Relaxed structures: Ti3W3Al2

Films of Ti3W3Al2 with (10-10) faces were cut to different thicknesses. Each has the bulk's composition, and bare surfaces. Indices refer to the conventional cell of the ordered crystal (R32). On the cubic axes of the simpler crystal in which Ti and W aren't told apart, (10-10) is of the type {211}. The in-plane lattice was held at the bulk's, and all atoms relaxed.

Ti3W3Al2 (R32), relaxed in r2SCAN:
{"group": "R32", "cell": {"a": 7.129, "c": 8.593}, "sites": [["Al", "6c", 0, 0, 0.2487], ["Ti", "9e", 0, 0.7341, 0.5], ["W", "9d", 0, 0.2509, 0]]}

The (10-10) surface of Ti3W3Al2 (R32), 4.1 Å film, relaxed in r2SCAN:
16
Lattice="7.1291 0 0 0 8.5921 0 0 0 16.061" pbc="T T F"
Ti 6.044 4.48 6.612
Al 3.526 0.867 6.766
Al 3.226 5.374 6.985
W 1.426 7.847 6.993
Ti 6.492 1.26 7.193
Ti 5.308 7.402 7.19
W 1.724 3.105 7.31
W 4.335 3.026 8.008
W 0.77 5.566 8.053
W 5.288 5.487 8.751
Ti 1.743 1.191 8.871
Ti 2.927 7.332 8.868
W 4.991 0.745 9.068
Al 6.79 3.218 9.076
Al 7.091 7.726 9.295
Ti 2.48 4.113 9.449

The (10-10) surface of Ti3W3Al2 (R32), 4.1 Å film, relaxed in PBEsol:
16
Lattice="7.0856 0 0 0 8.5377 0 0 0 16.061" pbc="T T F"
Ti 6.011 4.419 6.635
Al 3.507 0.837 6.739
Al 3.208 5.349 6.964
W 1.373 7.822 7.008
Ti 6.458 1.249 7.224
Ti 5.334 7.332 7.187
W 1.699 3.082 7.295
W 4.295 2.999 7.996
W 0.752 5.539 8.066
W 5.242 5.456 8.766
Ti 2.915 7.288 8.837
Ti 1.792 1.205 8.874
W 4.916 0.715 9.053
Al 6.75 3.189 9.097
Al 7.05 7.701 9.322
Ti 2.468 4.119 9.426

The (10-10) surface of Ti3W3Al2 (R32), 6.1 Å film, relaxed in r2SCAN:
24
Lattice="7.1291 0 0 0 8.5921 0 0 0 18.1066" pbc="T T F"
Ti 6.146 4.211 6.616
W 1.012 8.225 6.703
Al 3.484 0.881 6.99
Ti 5.485 7.334 7.042
W 1.732 3.157 7.102
Al 3.542 5.116 7.1
Ti 6.407 1.401 7.467
W 0.777 5.702 7.615
W 4.517 2.77 8.628
Ti 2.583 7.264 8.622
Al 7.1 3.527 9.03
Ti 1.714 1.432 9.053
W 5.395 5.728 9.053
Al 7.1 7.929 9.077
W 4.517 0.094 9.479
Ti 2.583 4.192 9.484
W 0.777 5.754 10.492
Ti 6.407 1.463 10.639
Al 3.542 6.34 11.007
W 1.732 8.299 11.005
Al 3.484 1.983 11.116
Ti 5.485 4.122 11.065
W 1.012 3.231 11.404
Ti 6.146 7.245 11.49

The (10-10) surface of Ti3W3Al2 (R32), 6.1 Å film, relaxed in PBEsol:
24
Lattice="7.0856 0 0 0 8.5377 0 0 0 18.1066" pbc="T T F"
Ti 6.12 4.182 6.628
W 1.003 8.207 6.726
Al 3.476 0.878 6.996
Ti 5.451 7.276 7.049
W 1.708 3.119 7.113
Al 3.522 5.078 7.099
Ti 6.36 1.4 7.47
W 0.773 5.67 7.624
W 4.489 2.764 8.639
Ti 2.565 7.214 8.625
Al 7.051 3.497 9.031
Ti 1.711 1.423 9.053
W 5.364 5.692 9.053
Al 7.051 7.886 9.076
W 4.489 0.082 9.468
Ti 2.565 4.169 9.482
W 0.773 5.714 10.483
Ti 6.36 1.446 10.637
Al 3.522 6.305 11.008
W 1.708 8.265 10.994
Al 3.476 1.968 11.11
Ti 5.451 4.107 11.058
W 1.003 3.177 11.38
Ti 6.12 7.202 11.479

The (10-10) surface of Ti3W3Al2 (R32), 8.2 Å film, relaxed in r2SCAN:
32
Lattice="7.1291 0 0 0 8.5921 0 0 0 20.1522" pbc="T T F"
Ti 6.142 4.162 6.672
W 1.038 8.221 6.763
Al 3.523 0.849 6.943
Al 3.535 5.162 7.029
Ti 5.545 7.31 7.002
W 1.802 3.137 7.154
Ti 6.33 1.342 7.534
W 0.774 5.684 7.698
W 4.425 2.873 8.453
Ti 2.617 7.23 8.589
Ti 1.735 1.381 8.956
W 5.39 5.754 8.98
Al 7.085 3.531 9.139
Al 7.125 7.865 9.16
W 4.495 0.032 9.482
Ti 2.6 4.28 9.471
Ti 6.165 1.449 10.681
W 0.93 5.696 10.67
Al 3.521 2.197 11.014
Al 3.56 6.456 10.992
Ti 5.3 4.347 11.196
W 1.825 8.566 11.172
Ti 6.181 7.091 11.563
W 0.86 2.855 11.699
W 4.338 0.044 12.454
Ti 2.766 4.386 12.618
W 5.366 2.591 12.998
Al 7.1 0.566 13.123
Ti 1.981 7.01 13.15
Al 7.088 4.879 13.209
W 4.602 6.099 13.39
Ti 2.578 1.566 13.48

The (10-10) surface of Ti3W3Al2 (R32), 8.2 Å film, relaxed in PBEsol:
32
Lattice="7.0856 0 0 0 8.5377 0 0 0 20.1522" pbc="T T F"
Ti 6.121 4.138 6.694
W 1.03 8.232 6.806
Al 3.52 0.856 6.958
Al 3.515 5.127 7.024
Ti 5.516 7.266 7.013
W 1.767 3.106 7.176
Ti 6.294 1.353 7.562
W 0.762 5.655 7.71
W 4.407 2.873 8.471
Ti 2.6 7.181 8.575
Ti 1.733 1.372 8.966
W 5.356 5.714 8.979
Al 7.043 3.506 9.159
Al 7.073 7.824 9.18
W 4.456 0.026 9.501
Ti 2.578 4.25 9.463
Ti 6.12 1.442 10.689
W 0.914 5.666 10.652
Al 3.5 2.186 10.994
Al 3.53 6.405 10.972
Ti 5.275 4.32 11.186
W 1.813 8.516 11.173
Ti 6.143 7.049 11.577
W 0.864 2.819 11.681
W 4.305 0.037 12.442
Ti 2.751 4.339 12.59
W 5.309 2.585 12.977
Al 7.058 0.565 13.129
Ti 1.973 6.964 13.139
Al 7.063 4.836 13.194
W 4.573 5.997 13.346
Ti 2.578 1.554 13.458

The (10-10) surface of Ti3W3Al2 (R32), 10.2 Å film, relaxed in r2SCAN:
40
Lattice="7.1291 0 0 0 8.5921 0 0 0 22.1977" pbc="T T F"
Ti 6.136 4.164 6.658
W 1.06 8.234 6.764
Al 3.558 0.849 6.953
Al 3.538 5.143 7.041
Ti 5.548 7.303 7.006
W 1.774 3.138 7.149
Ti 6.346 1.36 7.521
W 0.78 5.697 7.679
W 4.449 2.866 8.488
Ti 2.634 7.214 8.609
Ti 1.76 1.389 8.936
W 5.374 5.774 8.983
Al 7.08 3.544 9.107
Al 7.124 7.885 9.148
W 4.489 0.014 9.527
Ti 2.599 4.267 9.474
Ti 6.169 1.447 10.648
W 0.886 5.715 10.589
W 1.821 0 11.099
Al 3.542 2.132 11.082
Ti 5.327 4.296 11.099
Al 3.542 6.461 11.116
Ti 6.169 7.146 11.55
W 0.886 2.877 11.609
Ti 2.599 4.325 12.724
W 4.489 8.578 12.671
Al 7.124 0.707 13.05
Al 7.08 5.048 13.09
W 5.374 2.818 13.215
Ti 1.76 7.203 13.262
Ti 2.634 1.378 13.589
W 4.449 5.727 13.709
W 0.78 2.895 14.519
Ti 6.346 7.232 14.677
W 1.774 5.454 15.049
Ti 5.548 1.289 15.192
Al 3.538 3.449 15.157
Al 3.558 7.743 15.245
W 1.06 0.358 15.434
Ti 6.136 4.428 15.54

The (10-10) surface of Ti3W3Al2 (R32), 10.2 Å film, relaxed in PBEsol:
40
Lattice="7.0856 0 0 0 8.5377 0 0 0 22.1977" pbc="T T F"
Ti 6.126 4.138 6.682
W 1.055 8.245 6.81
Al 3.551 0.863 6.981
Al 3.518 5.103 7.049
Ti 5.516 7.265 7.026
W 1.728 3.108 7.174
Ti 6.312 1.379 7.547
W 0.767 5.674 7.693
W 4.433 2.867 8.529
Ti 2.617 7.167 8.602
Ti 1.757 1.386 8.96
W 5.341 5.739 8.989
Al 7.039 3.527 9.136
Al 7.074 7.854 9.168
Ti 2.579 4.239 9.477
W 4.448 0.008 9.556
W 0.884 5.692 10.583
Ti 6.12 1.447 10.652
W 1.821 0 11.099
Al 3.518 2.132 11.089
Ti 5.294 4.269 11.099
Al 3.518 6.405 11.109
Ti 6.12 7.091 11.546
W 0.884 2.845 11.615
W 4.448 8.53 12.642
Ti 2.579 4.299 12.721
Al 7.074 0.684 13.03
Al 7.039 5.011 13.061
W 5.341 2.799 13.209
Ti 1.757 7.151 13.238
Ti 2.617 1.371 13.595
W 4.433 5.671 13.669
W 0.767 2.863 14.504
Ti 6.312 7.158 14.651
W 1.728 5.43 15.024
Al 3.518 3.434 15.148
Ti 5.516 1.273 15.172
Al 3.551 7.674 15.217
W 1.055 0.293 15.388
Ti 6.126 4.399 15.515
